Relaxed structures: Ag2F

In Ag2F, every Ag atom was replaced by Li or Na. Each began in the structure of Ag2F, and the atoms and the lattice relaxed within its symmetry.

Ag2F (P-3m1), relaxed in PW91 (VASP):
{"group": "P-3m1", "cell": {"a": 3.043, "c": 5.768}, "sites": [["Ag", "2d", "1/3", "2/3", 0.6923], ["F", "1a", 0, 0, 0]]}

Li2F (P-3m1), relaxed in PW91 (VASP):
{"group": "P-3m1", "cell": {"a": 2.891, "c": 5.061}, "sites": [["F", "1a", 0, 0, 0], ["Li", "2d", "1/3", "2/3", 0.7676]]}

Na2F (P-3m1), relaxed in PW91 (VASP):
{"group": "P-3m1", "cell": {"a": 3.425, "c": 5.945}, "sites": [["F", "1a", 0, 0, 0], ["Na", "2d", "1/3", "2/3", 0.771]]}

Na2F (P-3m1), relaxed in r2SCAN (our DFT code):
{"group": "P-3m1", "cell": {"a": 3.358, "c": 5.934}, "sites": [["F", "1a", 0, 0, 0], ["Na", "2d", "1/3", "2/3", 0.7743]]}

Li2F (P-3m1), held on the lattice of Ag2F, relaxed in PBEsol (our DFT code):
{"group": "P-3m1", "cell": {"a": 2.946, "c": 5.738}, "sites": [["F", "1a", 0, 0, 0], ["Li", "2d", "1/3", "2/3", 0.7833]]}

Li2F (P-3m1), held on the lattice of Ag2F, relaxed in PW91 (VASP):
{"group": "P-3m1", "cell": {"a": 3.043, "c": 5.768}, "sites": [["F", "1a", 0, 0, 0], ["Li", "2d", "1/3", "2/3", 0.7839]]}
